Magnetic moments of Cr2MnB (Pnma)

The starting structure is that of Cr3C (Pnma), with the Cr on one of its sites replaced by Mn, and C replaced by B.

VASP relaxed the atoms and the lattice in PBE, with PBE PAW potentials (B, Cr_pv, Mn_pv), a 520 eV cutoff, Gaussian smearing of 0.1 eV and 5×4×6 k-points along the computed cell's own vectors. The spins are collinear and spin–orbit coupling is left out, so no moment has an orbital part. An atom's moment is the part within a sphere round it, so the atoms' moments needn't add up to the cell's. In a test, such moments on V to Ni lay typically 0.2 to 0.4 μB from measured ordered moments. In a test, a search of spin orders like the one below ended with antiparallel spins for three in four known antiferromagnets, and with parallel ones for seven in eight ferromagnets.

Computing times, on virtual CPUs of a shared Intel Xeon server
Method | k-points | Work | Runs | Total CPU time
PBE (VASP) | 5×4×6 | 1 cell of 16 atoms, relaxed | 15 | 5.1 h
A total includes any relaxation, mostly from another method's geometry, and further runs for band edges, spin states, other properties or references, whose cells and meshes can differ.

The PBE formation energy is against the pure elements, each relaxed by the same method, and has no fitted corrections. In a test on known compounds, such values lay typically 0.05 eV per atom from measured enthalpies, and over 0.18 in one case of ten. It doesn't show whether the crystal is stable against other compounds.

The crystal is orthorhombic (Pnma). Its 16-atom cell in fractional coordinates:
a, b, c = 5.377, 6.817, 4.366 Å; α, β, γ = 90°, 90°, 90°
B 0.382 0.75 0.5737
B 0.882 0.75 0.9263
B 0.618 0.25 0.4263
B 0.118 0.25 0.0737
Cr 0.1801 0.553 0.8576
Cr 0.6801 0.947 0.6424
Cr 0.8199 0.053 0.1424
Cr 0.3199 0.447 0.3576
Cr 0.8199 0.447 0.1424
Cr 0.3199 0.053 0.3576
Cr 0.1801 0.947 0.8576
Cr 0.6801 0.553 0.6424
Mn 0.0187 0.75 0.3804
Mn 0.5187 0.75 0.1196
Mn 0.9813 0.25 0.6196
Mn 0.4813 0.25 0.8804

Spin moments in μB, in the same order of atoms:
PBE: 0.00 0.00 0.00 0.00 0.11 −0.11 −0.11 0.11 −0.11 0.11 0.11 −0.11 1.31 −1.31 −1.31 1.31

Net spin moment of the 16-atom cell: PBE gives 0.00 μB
Formation energy: PBE gives −0.185 eV/atom
Volume: PBE gives 10.00 Å³ per atom

In PBE the state given has antiparallel spins that cancel, and no gap or one of under 0.1 eV. Its spins started with sizes of 4 μB on Mn. The crystal was first relaxed from a start with parallel spins, and two other patterns of signs were then tried at that geometry. The lower lay 3 meV per atom of Mn below the first state, so it was relaxed in its turn and is the one given. The first had parallel spins, with a net moment of 6.30 μB for this cell. So small a difference leaves the true order open. The relaxation kept the symmetry of the atoms and their starting spins. Any distortions of under 0.02 Å were then averaged out.